Relaxed structures: MgHg2Te3

In MgHg2Te3, a fraction x of the Hg atoms was replaced by Cd. Every composition used one cell of 12 atoms with 4 of these sites, and the atoms and the lattice relaxed.

MgHg2Te3 (I-4m2), relaxed in PBE+D3 (SIESTA):
{"group": "I-4m2", "cell": {"a": 4.578, "c": 19.387}, "sites": [["Hg", "4e", 0, 0, 0.3343], ["Mg", "2a", 0, 0, 0], ["Te", "2d", 0, 0.5, 0.75], ["Te", "4f", 0, 0.5, 0.0814]]}

Mg2CdHg3Te6 (C2), relaxed in PBEsol (VASP):
{"group": "C2", "cell": {"a": 6.505, "b": 19.349, "c": 6.505, "beta": 90.01}, "sites": [["Cd", "2b", 0, 0.8341, 0.5], ["Hg", "2a", 0, 0.334, 0], ["Hg", "2a", 0, 0.666, 0], ["Hg", "2b", 0, 0.1661, 0.5], ["Mg", "2a", 0, 0, 0], ["Mg", "2b", 0, 0.5, 0.5], ["Te", "4c", 0.2491, 0.9185, 0.2509], ["Te", "4c", 0.2496, 0.7501, 0.7497], ["Te", "4c", 0.25, 0.0813, 0.7499]]}

Mg2CdHg3Te6 (C2), relaxed in PBE+D3 (SIESTA):
{"group": "C2", "cell": {"a": 6.484, "b": 19.365, "c": 6.483, "beta": 90.05}, "sites": [["Cd", "2b", 0, 0.8375, 0.5], ["Hg", "2a", 0, 0.3316, 0], ["Hg", "2a", 0, 0.6654, 0], ["Hg", "2b", 0, 0.166, 0.5], ["Mg", "2a", 0, 0.9996, 0], ["Mg", "2b", 0, 0.5002, 0.5], ["Te", "4c", 0.2464, 0.75, 0.747], ["Te", "4c", 0.2466, 0.4186, 0.7527], ["Te", "4c", 0.249, 0.0812, 0.7502]]}

MgCdHgTe3 (C222), relaxed in PBEsol (VASP):
{"group": "C222", "cell": {"a": 6.499, "b": 19.365, "c": 6.494}, "sites": [["Cd", "4g", 0, 0.3341, 0], ["Hg", "4h", 0, 0.166, 0.5], ["Mg", "2a", 0, 0, 0], ["Mg", "2c", 0, 0.5, 0.5], ["Te", "4k", 0.25, 0.25, 0.249], ["Te", "8l", 0.2491, 0.4185, 0.7509]]}

MgCdHgTe3 (C222), relaxed in PBE+D3 (SIESTA):
{"group": "C222", "cell": {"a": 6.486, "b": 19.335, "c": 6.499}, "sites": [["Cd", "4g", 0, 0.3356, 0], ["Hg", "4h", 0, 0.1667, 0.5], ["Mg", "2a", 0, 0, 0], ["Mg", "2c", 0, 0.5, 0.5], ["Te", "4k", 0.25, 0.25, 0.2474], ["Te", "8l", 0.249, 0.0813, 0.7488]]}

Mg2Cd3HgTe6 (C2), relaxed in PBEsol (VASP):
{"group": "C2", "cell": {"a": 6.492, "b": 19.364, "c": 6.49, "beta": 90.0}, "sites": [["Cd", "2a", 0, 0.334, 0], ["Cd", "2a", 0, 0.666, 0], ["Cd", "2b", 0, 0.834, 0.5], ["Hg", "2b", 0, 0.1661, 0.5], ["Mg", "2a", 0, 0, 0], ["Mg", "2b", 0, 0.4999, 0.5], ["Te", "4c", 0.2492, 0.5815, 0.2492], ["Te", "4c", 0.2493, 0.7502, 0.7507], ["Te", "4c", 0.25, 0.4183, 0.7501]]}

Mg2Cd3HgTe6 (C2), relaxed in PBE+D3 (SIESTA):
{"group": "C2", "cell": {"a": 6.496, "b": 19.34, "c": 6.496, "beta": 90.0}, "sites": [["Cd", "2a", 0, 0.3343, 0], ["Cd", "2a", 0, 0.6656, 0], ["Cd", "2b", 0, 0.8347, 0.5], ["Hg", "2b", 0, 0.1656, 0.5], ["Mg", "2a", 0, 0.9999, 0], ["Mg", "2b", 0, 0.4999, 0.5], ["Te", "4c", 0.2498, 0.4187, 0.7501], ["Te", "4c", 0.2499, 0.75, 0.7498], ["Te", "4c", 0.2499, 0.5813, 0.2499]]}

MgCd2Te3 (I-4m2), relaxed in r2SCAN (VASP):
{"group": "I-4m2", "cell": {"a": 4.62, "c": 19.525}, "sites": [["Cd", "4e", 0, 0, 0.3344], ["Mg", "2a", 0, 0, 0], ["Te", "2d", 0, 0.5, 0.75], ["Te", "4f", 0, 0.5, 0.0807]]}

MgCd2Te3 (I-4m2), relaxed in PBE+D3 (SIESTA):
{"group": "I-4m2", "cell": {"a": 4.593, "c": 19.337}, "sites": [["Cd", "4e", 0, 0, 0.3344], ["Mg", "2a", 0, 0, 0], ["Te", "2d", 0, 0.5, 0.75], ["Te", "4f", 0, 0.5, 0.0813]]}
